Computed properties of BaAgAuF6 (C2)

The starting structure is a calculated one from the Alexandria database (agm005097049).

How was it computed?
The geometry is from r2SCAN (our DFT code, 500 eV cutoff) under symmetry constraints. Values from the hybrid HSE06 (our DFT code) and PBEsol (our DFT code) follow a separate relaxation.

Computing times, on virtual CPUs of a shared Intel Xeon server
Method | k-points | One run
r2SCAN (our DFT code) | 5×5×5 | 2.3 min on 1 CPU
r2SCAN (VASP) | 5×5×5 | not given
PBEsol (our DFT code) | 5×5×5 | 83 s on 1 CPU
r2SCAN+D3(BJ)-ATM (our DFT code) | 5×5×5 | 67 s on 1 CPU
HSE06 (our DFT code) | 3×3×3 | 1.8 min on 1 CPU
revPBE0 (VASP) | 3×3×3 | not given
One run is the wall time to compute the 9-atom cell from scratch, at fixed geometry with those k-points, plus any analysis of its bands, orbitals and charges, which differs between methods. Semilocal runs correct the energies, forces and stresses of HSE06 (our DFT code) and revPBE0 (VASP) for a coarse k-mesh, and a single run's time leaves them out.

The HSE06 k-mesh is coarse, which can put its gap about 0.05 eV off.

Where are the atoms?
data_BaAgAuF6
_symmetry_space_group_name_H-M 'C2'
_symmetry_Int_Tables_number 5
_cell_length_a 8.05
_cell_length_b 5.783
_cell_length_c 7.742
_cell_angle_alpha 90
_cell_angle_beta 120.37
_cell_angle_gamma 90
loop_
_atom_site_label
_atom_site_fract_x
_atom_site_fract_y
_atom_site_fract_z
F1 0.1341 0.9902 0.3208
F2 0.2219 0.5055 0.2668
F3 0.3401 0.0075 0.1222
Ag1 0 0.0012 0
Ba1 0 0.7023 0.5
Au1 0 0.5038 0

What is known of its stability?
At 0 K, r2SCAN finds no imaginary vibration at the zone centre, though the machine-learned potential SevenNet-l3i5 finds almost no stiffness against one strain.

What does the calculation predict?
Band gap (eV): r2SCAN gives 0.70, HSE06 gives 2.64, PBEsol gives 0.44
Formation energy (eV/atom): r2SCAN gives −2.183, HSE06 gives −2.059, PBEsol gives −1.966
Volume per atom (Å³): r2SCAN gives 17.27, HSE06 gives 18.52, PBEsol gives 17.07
Bulk modulus (GPa): PBEsol gives 37
Harmonic-mean hole mass (m_e): r2SCAN gives 1.81, PBEsol gives 1.57

In r2SCAN the gap is indirect; the valence edge is mainly Ag d and F p; the conduction edge is mainly Au d and F p. The hybrid revPBE0 in the program VASP disagrees on the volume per atom, giving 20.35 Å³. The hybrid revPBE0 in our DFT code has no result, as its relaxation didn't settle in 14 steps.